Relaxed structures: Pd3Cd

In Pd3Cd, a fraction x of the Cd atoms was replaced by Ga. Every composition used one cell of 8 atoms with 2 of these sites, and the atoms and the lattice relaxed.

Pd3Cd (P63/mmc), relaxed in PBEsol (our DFT code):
{"group": "P6_3/mmc", "cell": {"a": 5.587, "c": 4.59}, "sites": [["Cd", "2c", "1/3", "2/3", 0.25], ["Pd", "6h", 0.1652, 0.3303, 0.75]]}

Pd3Cd (P63/mmc), relaxed in optB86b-vdW (VASP):
{"group": "P6_3/mmc", "cell": {"a": 5.64, "c": 4.631}, "sites": [["Cd", "2c", "1/3", "2/3", 0.25], ["Pd", "6h", 0.1651, 0.3302, 0.75]]}

Pd3Cd (P63/mmc), relaxed in r2SCAN-L (VASP):
{"group": "P6_3/mmc", "cell": {"a": 5.686, "c": 4.665}, "sites": [["Cd", "2c", "1/3", "2/3", 0.25], ["Pd", "6h", 0.1653, 0.3307, 0.75]]}

Pd6CdGa (P-6m2), relaxed in optB86b-vdW (VASP):
{"group": "P-6m2", "cell": {"a": 5.601, "c": 4.52}, "sites": [["Cd", "1d", "1/3", "2/3", 0.5], ["Ga", "1a", 0, 0, 0], ["Pd", "3j", 0.5018, 0.0036, 0], ["Pd", "3k", 0.33, 0.165, 0.5]]}

Pd6CdGa (P-6m2), relaxed in r2SCAN (our DFT code):
{"group": "P-6m2", "cell": {"a": 5.599, "c": 4.512}, "sites": [["Cd", "1d", "1/3", "2/3", 0.5], ["Ga", "1a", 0, 0, 0], ["Pd", "3j", 0.5014, 0.0028, 0], ["Pd", "3k", 0.329, 0.1645, 0.5]]}

Pd6CdGa (P-6m2), relaxed in r2SCAN-L (VASP):
{"group": "P-6m2", "cell": {"a": 5.646, "c": 4.545}, "sites": [["Cd", "1d", "1/3", "2/3", 0.5], ["Ga", "1a", 0, 0, 0], ["Pd", "3j", 0.5016, 0.0033, 0], ["Pd", "3k", 0.3289, 0.1644, 0.5]]}

Pd6CdGa (P-6m2), relaxed in HSE06 (our DFT code):
{"group": "P-6m2", "cell": {"a": 5.624, "c": 4.501}, "sites": [["Cd", "1d", "1/3", "2/3", 0.5], ["Ga", "1a", 0, 0, 0], ["Pd", "3j", 0.5011, 0.0022, 0], ["Pd", "3k", 0.3277, 0.1638, 0.5]]}

Pd3Ga (P63/mmc), unstable to distortion according to a learned potential, relaxed in PBEsol (our DFT code):
{"group": "P6_3/mmc", "cell": {"a": 5.511, "c": 4.378}, "sites": [["Ga", "2c", "1/3", "2/3", 0.25], ["Pd", "6h", 0.1681, 0.3363, 0.75]]}

Pd3Ga (P63/mmc), unstable to distortion according to a learned potential, relaxed in optB86b-vdW (VASP):
{"group": "P6_3/mmc", "cell": {"a": 5.555, "c": 4.406}, "sites": [["Ga", "2c", "1/3", "2/3", 0.25], ["Pd", "6h", 0.1683, 0.3365, 0.75]]}

Pd3Ga (P63/mmc), unstable to distortion according to a learned potential, relaxed in r2SCAN-L (VASP):
{"group": "P6_3/mmc", "cell": {"a": 5.59, "c": 4.428}, "sites": [["Ga", "2c", "1/3", "2/3", 0.25], ["Pd", "6h", 0.1686, 0.3373, 0.75]]}
